Crystal record: TmTb2Co7B2 (P63/mmc)

The starting structure is that of Tm3Ni7B2 (P63/mmc), with the Tm on one of its sites replaced by Tb, and Ni replaced by Co.

Method
VASP relaxed the atoms and the lattice in PBE, with PBE PAW potentials (B, Co, Tb_3, Tm_3), a 520 eV cutoff, Gaussian smearing of 0.1 eV and 6×6×2 k-points along the computed cell's own vectors. The spins are collinear and spin–orbit coupling is left out, so no moment has an orbital part. An atom's moment is the part within a sphere round it, so the atoms' moments needn't add up to the cell's. In a test, such moments on V to Ni lay typically 0.2 to 0.4 μB from measured ordered moments. In a test, a search of spin orders like the one below ended with antiparallel spins for three in four known antiferromagnets, and with parallel ones for seven in eight ferromagnets.

Computing times, on virtual CPUs of a shared server
Method | k-points | Work | Runs | Total CPU time
PBE (VASP) | 6×6×2 | 1 cell of 24 atoms, relaxed | 4 | 8 h
A total includes any relaxation, mostly from another method's geometry, and further runs for band edges, spin states, other properties or references, whose cells and meshes can differ.

The 4f electrons of Tb are frozen in the core, as in Tb³⁺, so no computed moment includes theirs. By Hund's rules the free ion has 9 μB, from spin and orbit together, and a crystal's field can lower that. The 4f electrons of Tm are frozen in the core, as in Tm³⁺, so no computed moment includes theirs. By Hund's rules the free ion has 7 μB, from spin and orbit together, and a crystal's field can lower that. The PBE formation energy is against the pure elements, each relaxed by the same method, and has no fitted corrections. In a test on known compounds, such values lay typically 0.05 eV per atom from measured enthalpies, and over 0.18 in one case of ten. It doesn't show whether the crystal is stable against other compounds.

Results
Net spin moment of the 24-atom cell, without the 4f electrons of Tb and Tm: PBE gives 6.42 μB
Formation energy: PBE gives −0.347 eV/atom
Volume: PBE gives 12.98 Å³ per atom

In PBE the state given has parallel spins, and no gap or one of under 0.1 eV. Its spins started with sizes of 2.5 μB on Co. The crystal was first relaxed from a start with parallel spins, and two other patterns of signs were then tried at that geometry. The first state is the one given. The nearest other had antiparallel spins that cancel, and lay 1 meV per atom of Co above it. So small a difference leaves the true order open. The relaxation kept the symmetry of the atoms and their starting spins. Any distortions of under 0.02 Å were then averaged out.

Structure
The crystal is hexagonal (P63/mmc). Its 24-atom cell in POSCAR format:
TmTb2Co7B2
1.0
5.0358 0 0
-2.5179 4.3611 0
0 0 14.1888
B Co Tb Tm
4 14 4 2
Direct
0.6667 0.3333 0.75
0.3333 0.6667 0.25
0 0 0.75
0 0 0.25
0 0 0.5
0 0 0
0.3299 0.165 0.6479
0.6701 0.835 0.1479
0.835 0.165 0.6479
0.835 0.6701 0.6479
0.165 0.3299 0.1479
0.165 0.835 0.1479
0.6701 0.835 0.3521
0.165 0.3299 0.3521
0.165 0.835 0.3521
0.835 0.165 0.8521
0.835 0.6701 0.8521
0.3299 0.165 0.8521
0.6667 0.3333 0.0357
0.3333 0.6667 0.5357
0.3333 0.6667 0.9643
0.6667 0.3333 0.4643
0.6667 0.3333 0.25
0.3333 0.6667 0.75

Spin moments in μB, without the 4f electrons of Tb and Tm, in the same order of atoms:
PBE: −0.01 −0.01 −0.03 −0.03 1.18 1.18 0.42 0.42 0.42 0.42 0.42 0.42 0.42 0.42 0.42 0.42 0.42 0.42 −0.14 −0.14 −0.14 −0.14 −0.11 −0.11